Relaxed structures: AgCuAl3

Biaxial strain was applied to AgCuAl3 in the (0001) plane. Positive strain is tensile. The atoms and the rest of the lattice relaxed, so that the only stress is the imposed one.

AgCuAl3 (P3m1), relaxed in PBEsol (VASP):
{"group": "P3m1", "cell": {"a": 4.229, "c": 15.497}, "sites": [["Ag", "1a", 0, 0, 0.0505], ["Ag", "1c", "2/3", "1/3", 0.2787], ["Ag", "1c", "2/3", "1/3", 0.6143], ["Al", "1a", 0, 0, 0.2161], ["Al", "1a", 0, 0, 0.5479], ["Al", "1a", 0, 0, 0.8773], ["Al", "1b", "1/3", "2/3", 0.3479], ["Al", "1b", "1/3", "2/3", 0.6841], ["Al", "1b", "1/3", "2/3", 0.9805], ["Al", "1c", "2/3", "1/3", 0.1133], ["Al", "1c", "2/3", "1/3", 0.4505], ["Al", "1c", "2/3", "1/3", 0.7864], ["Cu", "1a", 0, 0, 0.3891], ["Cu", "1a", 0, 0, 0.7202], ["Cu", "1c", "2/3", "1/3", 0.9432]]}

AgCuAl3 (P3m1), -0.8% biaxial strain in the (0001) plane, relaxed in PBEsol (VASP):
{"group": "P3m1", "cell": {"a": 4.195, "c": 15.598}, "sites": [["Ag", "1a", 0, 0, 0.051], ["Ag", "1c", "2/3", "1/3", 0.2785], ["Ag", "1c", "2/3", "1/3", 0.6135], ["Al", "1a", 0, 0, 0.2159], ["Al", "1a", 0, 0, 0.5475], ["Al", "1a", 0, 0, 0.8778], ["Al", "1b", "1/3", "2/3", 0.3483], ["Al", "1b", "1/3", "2/3", 0.6832], ["Al", "1b", "1/3", "2/3", 0.9812], ["Al", "1c", "2/3", "1/3", 0.1138], ["Al", "1c", "2/3", "1/3", 0.4503], ["Al", "1c", "2/3", "1/3", 0.7859], ["Cu", "1a", 0, 0, 0.3896], ["Cu", "1a", 0, 0, 0.7213], ["Cu", "1c", "2/3", "1/3", 0.9423]]}

AgCuAl3 (P3m1), -1.6% biaxial strain in the (0001) plane, relaxed in PBEsol (VASP):
{"group": "P3m1", "cell": {"a": 4.162, "c": 15.706}, "sites": [["Ag", "1a", 0, 0, 0.0517], ["Ag", "1c", "2/3", "1/3", 0.2784], ["Ag", "1c", "2/3", "1/3", 0.6126], ["Al", "1a", 0, 0, 0.2157], ["Al", "1a", 0, 0, 0.547], ["Al", "1a", 0, 0, 0.8784], ["Al", "1b", "1/3", "2/3", 0.3485], ["Al", "1b", "1/3", "2/3", 0.6823], ["Al", "1b", "1/3", "2/3", 0.982], ["Al", "1c", "2/3", "1/3", 0.1143], ["Al", "1c", "2/3", "1/3", 0.45], ["Al", "1c", "2/3", "1/3", 0.7854], ["Cu", "1a", 0, 0, 0.3901], ["Cu", "1a", 0, 0, 0.7226], ["Cu", "1c", "2/3", "1/3", 0.9413]]}

AgCuAl3 (P3m1), -2.4% biaxial strain in the (0001) plane, relaxed in PBEsol (VASP):
{"group": "P3m1", "cell": {"a": 4.128, "c": 15.813}, "sites": [["Ag", "1a", 0, 0, 0.052], ["Ag", "1c", "2/3", "1/3", 0.2782], ["Ag", "1c", "2/3", "1/3", 0.6119], ["Al", "1a", 0, 0, 0.2153], ["Al", "1a", 0, 0, 0.5465], ["Al", "1a", 0, 0, 0.8787], ["Al", "1b", "1/3", "2/3", 0.3489], ["Al", "1b", "1/3", "2/3", 0.6822], ["Al", "1b", "1/3", "2/3", 0.982], ["Al", "1c", "2/3", "1/3", 0.1147], ["Al", "1c", "2/3", "1/3", 0.4498], ["Al", "1c", "2/3", "1/3", 0.785], ["Cu", "1a", 0, 0, 0.3905], ["Cu", "1a", 0, 0, 0.7236], ["Cu", "1c", "2/3", "1/3", 0.9405]]}

AgCuAl3 (P3m1), -2.4% biaxial strain in the (0001) plane, other dimensions held, relaxed in PBEsol (VASP):
{"group": "P3m1", "cell": {"a": 4.128, "c": 15.497}, "sites": [["Ag", "1a", 0, 0, 0.0512], ["Ag", "1c", "2/3", "1/3", 0.2786], ["Ag", "1c", "2/3", "1/3", 0.6131], ["Al", "1a", 0, 0, 0.2156], ["Al", "1a", 0, 0, 0.5471], ["Al", "1a", 0, 0, 0.8779], ["Al", "1b", "1/3", "2/3", 0.3485], ["Al", "1b", "1/3", "2/3", 0.6828], ["Al", "1b", "1/3", "2/3", 0.9815], ["Al", "1c", "2/3", "1/3", 0.1142], ["Al", "1c", "2/3", "1/3", 0.4503], ["Al", "1c", "2/3", "1/3", 0.7858], ["Cu", "1a", 0, 0, 0.3897], ["Cu", "1a", 0, 0, 0.7218], ["Cu", "1c", "2/3", "1/3", 0.9418]]}
